Monoclinic Rb2HfCl2I4 from first principles

The starting structure is a calculated one from the Alexandria database (agm004566202).

How was it computed?
Structure relaxed by HSE06 in our DFT code. Also run on that structure: LAK (VASP) and mBEEF (VASP). Relaxed separately: r2SCAN (our DFT code).

Computing times, on virtual CPUs of a shared AMD EPYC server
Method | k-points | One run
HSE06 (our DFT code) | 4×4×4 | 55 s on 4 CPUs
r2SCAN (our DFT code) | 4×4×4 | 78 s on 1 CPU
LAK (VASP) | 4×4×4 | not given
mBEEF (VASP) | 4×4×4 | not given
HSEsol (our DFT code) | 3×3×3 | 56 s on 2 CPUs
One run is the wall time to compute the 9-atom cell from scratch, at fixed geometry with those k-points, plus any analysis of its bands, orbitals and charges, which differs between methods. Semilocal runs correct the energies, forces and stresses of HSEsol (our DFT code) for a coarse k-mesh, and a single run's time leaves them out.

Spin-orbit coupling is left out of the properties listed below, though the crystal holds I. The formation energy's elemental references include the I2 molecule. mBEEF is a meta-GGA that was fitted to molecules, solids and adsorption together. mBEEF typically makes a semiconductor's gap 0.5 eV too narrow.

Where are the atoms?
The crystal is monoclinic, C2/m (No. 12), with a = 13.192 Å, b = 8.270 Å, c = 6.841 Å, β = 101.5°. Its sites are Cl 4i (0.1496, 0, 0.272); Rb 4i (0.6674, 0, 0.274); I 8j (0.4058, 0.254, 0.198); Hf 2a (0, 0, 0). Hf has 2 Cl at 2.43 and 4 I at 2.86 Å.

What is known of its stability?
At 0 K, HSE06 finds a vibration that is very soft or unstable, though r2SCAN finds no imaginary vibration at the zone centre.

What does the calculation predict?
Band gap (eV): HSE06 gives 3.37, r2SCAN gives 2.70, LAK gives 2.81, mBEEF gives 2.79
Formation energy (eV/atom): HSE06 gives −1.654, r2SCAN gives −1.784
Volume per atom (Å³): HSE06 gives 40.63, r2SCAN gives 38.61
Harmonic-mean hole mass (m_e): r2SCAN gives 1.31, mBEEF gives 1.54
Highest TO phonon at Γ (cm⁻¹): HSE06 gives 287, r2SCAN gives 292

The machine-learned potential PET-OMat-S has no result, as it relaxes the crystal to another structure.